Relaxed structures: Ba2Ca3Ag2

Films of Ba2Ca3Ag2 were cut with (001) or (110) faces. Each has the bulk's composition, and bare surfaces. Indices refer to the conventional cell of the ordered crystal (C2/m). The in-plane lattice was held at the bulk's, and all atoms relaxed.

Ba2Ca3Ag2 (C2/m), relaxed in PBEsol (our DFT code):
{"group": "C2/m", "cell": {"a": 12.838, "b": 4.497, "c": 9.642, "beta": 114.44}, "sites": [["Ag", "4i", 0.1524, 0.5, 0.2278], ["Ba", "4i", 0.1527, 0.5, 0.7954], ["Ca", "2a", 0, 0, 0], ["Ca", "4i", 0.1283, 0, 0.4338]]}

Ba2Ca3Ag2 (C2/m), relaxed in r2SCAN+SOC (our DFT code):
{"group": "C2/m", "cell": {"a": 13.105, "b": 4.467, "c": 10.198, "beta": 114.5}, "sites": [["Ag", "4i", 0.1479, 0.5, 0.233], ["Ba", "4i", 0.1576, 0.5, 0.7902], ["Ca", "2a", 0, 0, 0], ["Ca", "4i", 0.1259, 0, 0.4316]]}

Ba2Ca3Ag2 (C2/m), relaxed in rev-vdW-DF2 (CP2K) (doubtful: it relaxed to a cell whose proportions differ from the given one's by over 8%):
{"group": "C2/m", "cell": {"a": 12.962, "b": 4.637, "c": 9.687, "beta": 114.38}, "sites": [["Ag", "4i", 0.1511, 0.5, 0.2269], ["Ba", "4i", 0.1505, 0.5, 0.795], ["Ca", "2a", 0, 0, 0], ["Ca", "4i", 0.1287, 0, 0.4349]]}

The (001) surface of Ba2Ca3Ag2 (C2/m), 8.8 Å film, relaxed in r2SCAN (our DFT code):
7
Lattice="4.4682 0 0 -2.2341 6.5593 0 0 0 20.6016" pbc="T T F"
Ca 0 4.406 6.425
Ba 2.234 1.344 8.394
Ag 2.234 5.174 8.397
Ca 0 4.07 10.301
Ba 0 0.238 12.208
Ag 2.234 2.966 12.205
Ca 0 3.734 14.177

The (001) surface of Ba2Ca3Ag2 (C2/m), 8.8 Å film, relaxed in PBEsol (our DFT code):
7
Lattice="4.497 0 0 -2.2485 6.4186 0 0 0 20.6016" pbc="T T F"
Ca 0 4.306 6.597
Ba 2.248 1.366 8.542
Ag 2.248 5.107 8.509
Ca 0 3.983 10.301
Ba 0 0.181 12.059
Ag 2.248 2.859 12.093
Ca 0 3.66 14.005

The (001) surface of Ba2Ca3Ag2 (C2/m), 8.8 Å film, relaxed in r2SCAN+SOC (our DFT code):
7
Lattice="4.4641 0 0 -2.2321 6.5556 0 0 0 20.6016" pbc="T T F"
Ca 0 4.404 6.424
Ba 2.232 1.341 8.393
Ag 2.232 5.17 8.395
Ca 0 4.068 10.301
Ba 0 0.239 12.209
Ag 2.232 2.966 12.207
Ca 0 3.733 14.178

The (001) surface of Ba2Ca3Ag2 (C2/m), 8.8 Å film, relaxed in rev-vdW-DF2 (CP2K):
7
Lattice="4.6343 0 0 -2.3171 6.4829 0 0 0 20.6016" pbc="T T F"
Ca 0 4.327 6.533
Ba 2.317 1.394 8.511
Ag 2.317 5.139 8.504
Ca 0 4.023 10.301
Ba 0 0.169 12.09
Ag 2.317 2.907 12.098
Ca 0 3.719 14.068

The (110) surface of Ba2Ca3Ag2 (C2/m), 8.4 Å film, relaxed in r2SCAN (our DFT code):
14
Lattice="6.929 0.0654 0 -3.0156 9.3508 0 0 0 20.1263" pbc="T T F"
Ba 2.181 1.93 6.727
Ag -2.437 7.934 6.867
Ca -1.272 4.818 6.987
Ca 2.433 6.161 8.284
Ca 5.596 0.61 8.505
Ag 4.002 3.453 9.145
Ba -1.04 7.887 9.752
Ba 0.411 3.496 10.375
Ag 2.299 7.995 10.981
Ca 3.72 1.487 11.621
Ca 3.867 5.287 11.842
Ca 0.643 6.565 13.139
Ag 1.808 3.448 13.259
Ba 0.206 0.102 13.399

The (110) surface of Ba2Ca3Ag2 (C2/m), 8.4 Å film, relaxed in PBEsol (our DFT code):
14
Lattice="6.801 0.0014 0 -3.0417 8.8747 0 0 0 20.1263" pbc="T T F"
Ba 2.015 1.836 6.617
Ag -2.5 7.539 6.872
Ca -1.332 4.561 7.073
Ca 2.284 5.781 8.337
Ca 5.352 0.561 8.363
Ag 3.776 3.149 9.185
Ba -1.119 7.607 9.714
Ba 0.402 3.169 10.412
Ag 2.308 7.629 10.941
Ca 3.774 1.343 11.763
Ca 3.801 4.997 11.789
Ca 0.616 6.216 13.054
Ag 1.783 3.237 13.254
Ba 0.31 0.066 13.509

The (110) surface of Ba2Ca3Ag2 (C2/m), 8.4 Å film, relaxed in r2SCAN+SOC (our DFT code):
14
Lattice="6.9249 0.0689 0 -3.0091 9.3507 0 0 0 20.1263" pbc="T T F"
Ba 2.181 1.93 6.729
Ag -2.43 7.935 6.871
Ca -1.269 4.818 6.987
Ca 2.435 6.164 8.286
Ca 5.594 0.612 8.507
Ag 4.001 3.456 9.143
Ba -1.035 7.887 9.753
Ba 0.412 3.497 10.373
Ag 2.301 7.997 10.983
Ca 3.718 1.49 11.619
Ca 3.867 5.289 11.841
Ca 0.647 6.566 13.139
Ag 1.807 3.449 13.255
Ba 0.206 0.104 13.397

The (110) surface of Ba2Ca3Ag2 (C2/m), 8.4 Å film, relaxed in rev-vdW-DF2 (CP2K):
14
Lattice="6.8847 -0.0139 0 -3.0993 8.9349 0 0 0 20.1263" pbc="T T F"
Ba 2.016 1.886 6.47
Ag -2.589 7.562 6.755
Ca -1.351 4.571 7.022
Ca 5.391 0.564 8.259
Ca 2.278 5.79 8.301
Ag 3.791 3.136 9.208
Ba -1.145 7.698 9.678
Ba 0.395 3.145 10.448
Ag 2.344 7.694 10.919
Ca 3.856 5.039 11.825
Ca 3.844 1.33 11.868
Ca 0.601 6.272 13.104
Ag 1.839 3.281 13.371
Ba 0.333 0.022 13.656
